Relaxed structures: LaRu2Ga2B

One point defect at a time was put into LaRu2Ga2B: Ga-on-B antisite; Ga vacancy. The perfect cell has 24 atoms. Its lattice was held, and the atoms relaxed.

LaRu2Ga2B (P4/mmm), relaxed in PBEsol:
{"group": "P4/mmm", "cell": {"a": 4.169, "c": 5.573}, "sites": [["B", "1b", 0, 0, 0.5], ["Ga", "2h", 0.5, 0.5, 0.2343], ["La", "1a", 0, 0, 0], ["Ru", "2e", 0, 0.5, 0.5]]}

LaRu2Ga2B (P4/mmm), relaxed in r2SCAN+D3(BJ):
{"group": "P4/mmm", "cell": {"a": 4.182, "c": 5.594}, "sites": [["B", "1b", 0, 0, 0.5], ["Ga", "2h", 0.5, 0.5, 0.2358], ["La", "1a", 0, 0, 0], ["Ru", "2e", 0, 0.5, 0.5]]}

A neutral Ga-on-B antisite in LaRu2Ga2B (P4/mmm), 24-atom cell, relaxed in r2SCAN:
{"group": "I4mm", "cell": {"a": 8.394, "c": 11.26}, "sites": [["B", "2a", 0, 0, 0.7313], ["B", "4b", 0, 0.5, 0.251], ["Ga", "2a", 0, 0, 0.2082], ["Ga", "8c", 0.2449, 0.2449, 0.1232], ["Ga", "8c", 0.2496, 0.2496, 0.3858], ["La", "2a", 0, 0, 0.4956], ["La", "2a", 0, 0, 0.9633], ["La", "4b", 0, 0.5, 0.0021], ["Ru", "8d", 0, 0.2464, 0.7502], ["Ru", "8d", 0, 0.2674, 0.2619]]}

A neutral Ga-on-B antisite in LaRu2Ga2B (P4/mmm), 24-atom cell, relaxed in PBEsol:
{"group": "I4mm", "cell": {"a": 8.338, "c": 11.147}, "sites": [["B", "2a", 0, 0, 0.7286], ["B", "4b", 0, 0.5, 0.2505], ["Ga", "2a", 0, 0, 0.2044], ["Ga", "8c", 0.2444, 0.2444, 0.1224], ["Ga", "8c", 0.2499, 0.2499, 0.3878], ["La", "2a", 0, 0, 0.4945], ["La", "2a", 0, 0, 0.961], ["La", "4b", 0, 0.5, 0.0023], ["Ru", "8d", 0, 0.2466, 0.7503], ["Ru", "8d", 0, 0.2666, 0.2633]]}

A neutral Ga-on-B antisite in LaRu2Ga2B (P4/mmm), 24-atom cell, relaxed in r2SCAN+D3(BJ):
{"group": "I4mm", "cell": {"a": 8.363, "c": 11.188}, "sites": [["B", "2a", 0, 0, 0.7306], ["B", "4b", 0, 0.5, 0.2512], ["Ga", "2a", 0, 0, 0.2073], ["Ga", "8c", 0.2447, 0.2447, 0.1227], ["Ga", "8c", 0.2497, 0.2497, 0.3865], ["La", "2a", 0, 0, 0.4951], ["La", "2a", 0, 0, 0.963], ["La", "4b", 0, 0.5, 0.0024], ["Ru", "8d", 0, 0.2465, 0.75], ["Ru", "8d", 0, 0.2671, 0.2623]]}

A neutral Ga vacancy in LaRu2Ga2B (P4/mmm), 24-atom cell, relaxed in r2SCAN:
{"group": "I4mm", "cell": {"a": 8.394, "c": 11.26}, "sites": [["B", "8c", 0.2471, 0.2471, 0.4971], ["Ga", "2a", 0, 0, 0.1267], ["Ga", "2a", 0, 0, 0.6279], ["Ga", "2a", 0, 0, 0.8656], ["Ga", "4b", 0, 0.5, 0.1311], ["Ga", "4b", 0, 0.5, 0.3706], ["La", "8c", 0.2476, 0.2476, 0.2505], ["Ru", "8d", 0, 0.2497, 0.9976], ["Ru", "8d", 0, 0.2528, 0.5071]]}

A neutral Ga vacancy in LaRu2Ga2B (P4/mmm), 24-atom cell, relaxed in PBEsol:
{"group": "I4mm", "cell": {"a": 8.338, "c": 11.147}, "sites": [["B", "8c", 0.2476, 0.2476, 0.4973], ["Ga", "2a", 0, 0, 0.1304], ["Ga", "2a", 0, 0, 0.6291], ["Ga", "2a", 0, 0, 0.8645], ["Ga", "4b", 0, 0.5, 0.1322], ["Ga", "4b", 0, 0.5, 0.3689], ["La", "8c", 0.2476, 0.2476, 0.2505], ["Ru", "8d", 0, 0.2495, 0.998], ["Ru", "8d", 0, 0.2522, 0.5059]]}

A neutral Ga vacancy in LaRu2Ga2B (P4/mmm), 24-atom cell, relaxed in r2SCAN+D3(BJ):
{"group": "I4mm", "cell": {"a": 8.363, "c": 11.188}, "sites": [["B", "8c", 0.2472, 0.2472, 0.4972], ["Ga", "2a", 0, 0, 0.1281], ["Ga", "2a", 0, 0, 0.6287], ["Ga", "2a", 0, 0, 0.8649], ["Ga", "4b", 0, 0.5, 0.1315], ["Ga", "4b", 0, 0.5, 0.3699], ["La", "8c", 0.2471, 0.2471, 0.2506], ["Ru", "8d", 0, 0.2497, 0.9977], ["Ru", "8d", 0, 0.2524, 0.5067]]}
